Magnetic moments of ZrTi6Co3Pt18 (P-3m1)

The starting structure is that of TiPt3 (P-3m1), with the Pt on one of its sites replaced by Co, and the Ti on one of its sites replaced by Zr.

VASP relaxed the atoms and the lattice in PBE, with PBE PAW potentials (Ti_pv, Co, Zr_sv, Pt), a 520 eV cutoff, Gaussian smearing of 0.1 eV and 6×6×2 k-points along the computed cell's own vectors. The spins are collinear and spin–orbit coupling is left out, so no moment has an orbital part. An atom's moment is the part within a sphere round it, so the atoms' moments needn't add up to the cell's. In a test, such moments on V to Ni lay typically 0.2 to 0.4 μB from measured ordered moments.

Computing times, on virtual CPUs of a shared Intel Xeon server
Method | k-points | Work | Runs | Total CPU time
PBE (VASP) | 6×6×2 | 1 cell of 28 atoms, relaxed | 3 | 15 h
A total includes any relaxation, mostly from another method's geometry, and further runs for band edges, spin states, other properties or references, whose cells and meshes can differ.

The PBE formation energy is against the pure elements, each relaxed by the same method, and has no fitted corrections. In a test on known compounds, such values lay typically 0.05 eV per atom from measured enthalpies, and over 0.18 in one case of ten. It doesn't show whether the crystal is stable against other compounds.

Property | Method and value
Net spin moment of the 28-atom cell | PBE gives 2.53 μB
Formation energy | PBE gives −0.784 eV/atom
Volume | PBE gives 15.07 Å³ per atom

In PBE the state given has parallel spins, and no gap or one of under 0.1 eV. Its spins started with sizes of 2.5 μB on Co. The crystal was first relaxed from a start with parallel spins, and one other pattern of signs was then tried at that geometry. That ended with much the same moments as the first. An order that wasn't tried may lie lower. The relaxation kept the symmetry of the atoms and their starting spins. Any distortions of under 0.02 Å were then averaged out.

The crystal is trigonal (P-3m1). Its 28-atom cell in JSON:
{"lattice_angstrom": [[5.551, 0.0, 0.0], [-2.7755, 4.8073, 0.0], [0.0, 0.0, 15.8115]], "species": ["Ti", "Ti", "Ti", "Ti", "Ti", "Ti", "Co", "Co", "Co", "Zr", "Pt", "Pt", "Pt", "Pt", "Pt", "Pt", "Pt", "Pt", "Pt", "Pt", "Pt", "Pt", "Pt", "Pt", "Pt", "Pt", "Pt", "Pt"], "fractional": [[0.0, 0.0, 0.7212], [0.6667, 0.3333, 0.871], [0.3333, 0.6667, 0.129], [0.0, 0.0, 0.2788], [0.6667, 0.3333, 0.4264], [0.3333, 0.6667, 0.5736], [0.5, 0.0, 0.0], [0.5, 0.5, 0.0], [0.0, 0.5, 0.0], [0.0, 0.0, 0.0], [0.8333, 0.6666, 0.5718], [0.3334, 0.1667, 0.5718], [0.1707, 0.3414, 0.8612], [0.1667, 0.3334, 0.4282], [0.1667, 0.8333, 0.4282], [0.5008, 0.0017, 0.7154], [0.6666, 0.8333, 0.4282], [0.1707, 0.8293, 0.8612], [0.6586, 0.8293, 0.8612], [0.8293, 0.1707, 0.1388], [0.8333, 0.1667, 0.5718], [0.5008, 0.4992, 0.7154], [0.3414, 0.1707, 0.1388], [0.8293, 0.6586, 0.1388], [0.4992, 0.5008, 0.2846], [0.4992, 0.9983, 0.2846], [0.0017, 0.5008, 0.2846], [0.9983, 0.4992, 0.7154]]}

Spin moments in μB, in the same order of atoms:
PBE: −0.04 −0.31 −0.31 −0.04 −0.04 −0.04 1.00 1.00 1.00 −0.11 0.02 0.02 0.05 0.02 0.02 0.04 0.02 0.05 0.05 0.05 0.02 0.04 0.05 0.05 0.04 0.04 0.04 0.04